Relaxed structures: Ag2Ga2SSe3

The Ga and Ag atoms of Ag2Ga2SSe3 were arranged in different patterns on the sites that they share. All patterns used one cell of 16 atoms with 8 of these sites, and the atoms and the lattice relaxed.

Ag2Ga2SSe3 (P1), relaxed in r2SCAN (VASP):
16
Lattice="-6.1474 -3.0036 0.0254 -3.3703 3.0024 -5.1559 2.7768 -6.0078 -5.1835" pbc="T T T"
Ag -2.472 -3.049 -9.434
Se -4.504 -4.634 -8.932
Ga -6.256 -3.071 -8.37
S -1.982 -1.246 -7.747
Ga -3.857 -6.074 -7.102
Ga -3.857 -0.067 -7.101
Se 0.54 -4.635 -6.566
Se -5.607 -1.632 -6.54
Ag -1.49 -3.049 -6.06
Se -3.371 -4.721 -5.158
Se -3.371 1.285 -5.157
Ag -5.249 -3.048 -4.252
Se -1.134 -1.63 -3.775
Ga -2.886 -0.067 -3.213
S -4.759 -1.245 -2.565
Ag -4.266 -3.049 -0.878

Ag2Ga2SSe3 (P1), relaxed in PBEsol (VASP):
16
Lattice="-6.161 -2.9551 -0.0295 -3.4241 2.9546 -5.1309 2.737 -5.9106 -5.1024" pbc="T T T"
Ag -2.572 -3.005 -9.335
Se -4.58 -4.569 -8.918
Ga -6.338 -3.018 -8.34
S -2.055 -1.251 -7.681
Ga -3.933 -5.972 -7.056
Ga -3.933 -0.062 -7.055
Se -5.692 -1.614 -6.478
Se 0.469 -4.569 -6.449
Ag -1.539 -3.008 -6.028
Se -3.425 -4.593 -5.132
Se -3.425 1.317 -5.131
Ag -5.309 -3.005 -4.233
Se -1.156 -1.613 -3.786
Ga -2.914 -0.062 -3.208
S -4.792 -1.25 -2.579
Ag -4.276 -3.007 -0.926

Ag2Ga2SSe3 (P1), P1 order with 67% unlike pairs, relaxed in r2SCAN (VASP):
16
Lattice="-6.1777 -2.9333 0.0917 -3.3362 2.9405 -5.2036 2.8511 -5.8782 -5.2952" pbc="T T T"
Ga -2.387 -2.981 -9.805
Se -4.247 -4.303 -9.02
Ga -6.195 -2.995 -8.437
S -1.758 -1.522 -8.132
Ag -3.69 -6.16 -7.111
Ag -3.694 -0.284 -7.111
Se 0.36 -4.613 -6.547
Se -5.823 -1.67 -6.455
Ag -1.542 -2.757 -5.951
Se -3.405 -4.458 -5.068
Se -3.41 1.418 -5.068
Ga -5.233 -2.978 -4.51
Se -0.916 -1.367 -3.817
Ga -2.864 -0.06 -3.234
S -4.604 -1.52 -2.836
Ag -4.389 -2.755 -0.655

Ag2Ga2SSe3 (P1), P1 order with 67% unlike pairs, relaxed in PBEsol (VASP):
16
Lattice="-6.1993 -2.8816 0.0161 -3.4259 2.9196 -5.1885 2.8106 -5.8016 -5.185" pbc="T T T"
Ga -2.518 -2.913 -9.698
Se -4.396 -4.257 -8.987
Ga -6.338 -2.936 -8.402
S -1.899 -1.485 -7.994
Ag -3.797 -5.999 -7.096
Ag -3.815 -0.197 -7.106
Se 0.325 -4.511 -6.451
Se -5.893 -1.591 -6.445
Ag -1.584 -2.771 -5.904
Se -3.467 -4.385 -5.057
Se -3.486 1.416 -5.067
Ga -5.31 -2.913 -4.504
Se -0.989 -1.375 -3.809
Ga -2.931 -0.054 -3.223
S -4.691 -1.485 -2.799
Ag -4.376 -2.771 -0.709

Ag2Ga2SSe3 (P1), P1 order with 58% unlike pairs, relaxed in PBEsol (VASP):
16
Lattice="-6.4511 -2.869 -0.2055 -3.7245 2.8521 -5.2136 2.7062 -5.7161 -5.013" pbc="T T T"
Ga -3.044 -2.892 -9.564
Se -4.789 -4.495 -9.145
Ag -6.869 -3.182 -8.507
S -2.6 -1.397 -7.873
Ga -4.103 -5.577 -7.097
Se -6.217 -1.655 -6.552
Se 0.334 -4.283 -6.39
Ag -1.841 -2.828 -5.979
Se -3.726 -4.368 -5.16
Se -3.795 1.334 -5.199
Ag -5.608 -2.833 -4.325
Se -1.274 -1.443 -3.802
Ga -3.16 -0.05 -3.202
S -5.013 -1.213 -2.589
Ga -0.815 -3.05 -2.006
Ag -4.511 -3.04 -1.075

Ag2Ga2SSe3 (P1), P1 order with 50% unlike pairs, relaxed in r2SCAN (VASP):
16
Lattice="-6.3601 -2.8209 -0.2309 -3.7523 2.9455 -5.3978 2.687 -5.7004 -5.0494" pbc="T T T"
Se -4.76 -4.706 -9.498
Ag -3.505 -2.507 -9.299
Ag -6.57 -3.05 -8.871
S -2.27 -1.26 -7.624
Ga -4.304 -5.667 -7.454
Ag -4.109 0.343 -7.059
Se -6.013 -1.465 -6.871
Se 0.13 -4.318 -6.379
Ga -1.804 -2.724 -6.066
Se -3.695 -4.285 -5.386
Ga -5.669 -2.663 -4.927
Se -3.923 1.709 -4.934
Se -1.196 -1.388 -3.941
Ga -3.212 0.074 -3.476
S -5.056 -1.453 -2.908
Ag -4.585 -3.365 -1.289

Ag2Ga2SSe3 (P1), P1 order with 50% unlike pairs, relaxed in PBEsol (VASP):
16
Lattice="-6.2807 -2.7987 -0.2148 -3.682 2.8921 -5.2954 2.6904 -5.7099 -5.0526" pbc="T T T"
Se -4.648 -4.765 -9.47
Ag -3.422 -2.586 -9.193
Ag -6.371 -3.103 -8.726
S -2.199 -1.271 -7.604
Ga -4.213 -5.689 -7.383
Ag -3.973 0.274 -6.905
Se -5.899 -1.469 -6.811
Se 0.154 -4.346 -6.323
Ga -1.759 -2.731 -6.013
Se -3.615 -4.307 -5.319
Ga -5.579 -2.691 -4.854
Se -3.881 1.722 -4.862
Se -1.167 -1.424 -3.876
Ga -3.172 0.049 -3.411
S -4.987 -1.472 -2.844
Ag -4.523 -3.365 -1.281
